ZrNbMo (Imma)

The starting structure is a calculated one from the Alexandria database (agm003602351).

Structure relaxed by r2SCAN in our DFT code. Relaxed separately: PBEsol (our DFT code), the machine-learned potential MACE-MPA-0 and the hybrid HSE06 (our DFT code).

Computing times, on virtual CPUs of a shared AMD EPYC server
Method | k-points | One run
r2SCAN (our DFT code) | 9×9×9 | 74 s on 1 CPU
r2SCAN (GPAW) | 9×9×9 | not given
PBEsol (our DFT code) | 9×9×9 | 44 s on 1 CPU
TM (VASP) | 9×9×9 | not given
r2SCAN+SOC (our DFT code) | 9×9×9 | 85 s on 2 CPUs
HSE06 (our DFT code) | 9×9×9 | 57 s on 8 CPUs
MACE-MPA-0 | n/a | under 1 s on 1 CPU
One run is the wall time to compute the 6-atom cell from scratch, at fixed geometry with those k-points, plus any analysis of its bands, orbitals and charges, which differs between methods.

HSE06 tends to make a metal's bands too wide and its moments too large, so a GGA is often nearer to measurement. The density of states is a broadened average over interpolated bands, and can be 20% or more from the value at the Fermi level itself. The k-mesh alone can make changes of about 3% in the density of states, so its trend here is hardly resolved.

The crystal is orthorhombic (Imma). Its primitive cell in extended XYZ format, in Å:
6
Lattice="-2.6805 2.7907 3.844 2.6805 -2.7907 3.844 2.6805 2.7907 -3.844" pbc="T T T"
Zr 2.681 1.395 0.95
Zr 0 1.395 2.894
Nb 0 2.791 0
Nb 0 0 0
Mo 1.34 -1.395 1.922
Mo 1.34 1.395 -1.922

Method | Formation energy (eV/atom) | Bulk modulus (GPa) | Density of states within 0.4 eV of E_F (states/eV per atom) | Shear modulus (GPa)
r2SCAN | −0.079 | n/a | 1.05 | n/a
PBEsol | −0.072 | 175 | 1.05 | 54
MACE-MPA-0 | −0.082 | 143 | n/a | 54
HSE06 | −0.069 | 176 | 0.91 | 53

At 0 K, PBEsol finds no imaginary vibration at the zone centre.